Relaxed structures: Nb5Mn4Ru

Biaxial strain was applied to Nb5Mn4Ru in the (001) plane. Positive strain is tensile. The atoms and the rest of the lattice relaxed, so that the only stress is the imposed one.

Nb5Mn4Ru (P4/mmm), relaxed in r2SCAN (VASP):
{"group": "P4/mmm", "cell": {"a": 3.071, "c": 15.404}, "sites": [["Mn", "2h", 0.5, 0.5, 0.0988], ["Mn", "2h", 0.5, 0.5, 0.2974], ["Nb", "1a", 0, 0, 0], ["Nb", "2g", 0, 0, 0.1967], ["Nb", "2g", 0, 0, 0.3927], ["Ru", "1d", 0.5, 0.5, 0.5]]}

Nb5Mn4Ru (P4/mmm), +1% biaxial strain in the (001) plane, relaxed in r2SCAN (VASP):
{"group": "P4/mmm", "cell": {"a": 3.101, "c": 15.308}, "sites": [["Mn", "2h", 0.5, 0.5, 0.0989], ["Mn", "2h", 0.5, 0.5, 0.2979], ["Nb", "1a", 0, 0, 0], ["Nb", "2g", 0, 0, 0.1968], ["Nb", "2g", 0, 0, 0.3931], ["Ru", "1d", 0.5, 0.5, 0.5]]}

Nb5Mn4Ru (P4/mmm), +1% biaxial strain in the (001) plane, relaxed in PBEsol (VASP):
{"group": "P4/mmm", "cell": {"a": 3.076, "c": 15.179}, "sites": [["Mn", "2h", 0.5, 0.5, 0.0987], ["Mn", "2h", 0.5, 0.5, 0.2973], ["Nb", "1a", 0, 0, 0], ["Nb", "2g", 0, 0, 0.1967], ["Nb", "2g", 0, 0, 0.3929], ["Ru", "1d", 0.5, 0.5, 0.5]]}

Nb5Mn4Ru (P4/mmm), +2% biaxial strain in the (001) plane, relaxed in r2SCAN (VASP):
{"group": "P4/mmm", "cell": {"a": 3.132, "c": 15.216}, "sites": [["Mn", "2h", 0.5, 0.5, 0.099], ["Mn", "2h", 0.5, 0.5, 0.2981], ["Nb", "1a", 0, 0, 0], ["Nb", "2g", 0, 0, 0.1968], ["Nb", "2g", 0, 0, 0.3934], ["Ru", "1d", 0.5, 0.5, 0.5]]}

Nb5Mn4Ru (P4/mmm), +2% biaxial strain in the (001) plane, relaxed in PBEsol (VASP):
{"group": "P4/mmm", "cell": {"a": 3.106, "c": 15.08}, "sites": [["Mn", "2h", 0.5, 0.5, 0.0988], ["Mn", "2h", 0.5, 0.5, 0.2977], ["Nb", "1a", 0, 0, 0], ["Nb", "2g", 0, 0, 0.1968], ["Nb", "2g", 0, 0, 0.3933], ["Ru", "1d", 0.5, 0.5, 0.5]]}

Nb5Mn4Ru (P4/mmm), +3% biaxial strain in the (001) plane, relaxed in r2SCAN (VASP):
{"group": "P4/mmm", "cell": {"a": 3.163, "c": 15.131}, "sites": [["Mn", "2h", 0.5, 0.5, 0.099], ["Mn", "2h", 0.5, 0.5, 0.2982], ["Nb", "1a", 0, 0, 0], ["Nb", "2g", 0, 0, 0.1968], ["Nb", "2g", 0, 0, 0.3937], ["Ru", "1d", 0.5, 0.5, 0.5]]}

Nb5Mn4Ru (P4/mmm), +3% biaxial strain in the (001) plane, relaxed in PBEsol (VASP):
{"group": "P4/mmm", "cell": {"a": 3.136, "c": 14.982}, "sites": [["Mn", "2h", 0.5, 0.5, 0.099], ["Mn", "2h", 0.5, 0.5, 0.298], ["Nb", "1a", 0, 0, 0], ["Nb", "2g", 0, 0, 0.1969], ["Nb", "2g", 0, 0, 0.3937], ["Ru", "1d", 0.5, 0.5, 0.5]]}

Nb5Mn4Ru (P4/mmm), +3% biaxial strain in the (001) plane, other dimensions held, relaxed in r2SCAN (VASP):
{"group": "P4/mmm", "cell": {"a": 3.163, "c": 15.406}, "sites": [["Mn", "2h", 0.5, 0.5, 0.0993], ["Mn", "2h", 0.5, 0.5, 0.2988], ["Nb", "1a", 0, 0, 0], ["Nb", "2g", 0, 0, 0.197], ["Nb", "2g", 0, 0, 0.3937], ["Ru", "1d", 0.5, 0.5, 0.5]]}

Nb5Mn4Ru (P4/mmm), +3% biaxial strain in the (001) plane, other dimensions held, relaxed in PBEsol (VASP):
{"group": "P4/mmm", "cell": {"a": 3.136, "c": 15.285}, "sites": [["Mn", "2h", 0.5, 0.5, 0.0989], ["Mn", "2h", 0.5, 0.5, 0.298], ["Nb", "1a", 0, 0, 0], ["Nb", "2g", 0, 0, 0.1969], ["Nb", "2g", 0, 0, 0.3935], ["Ru", "1d", 0.5, 0.5, 0.5]]}
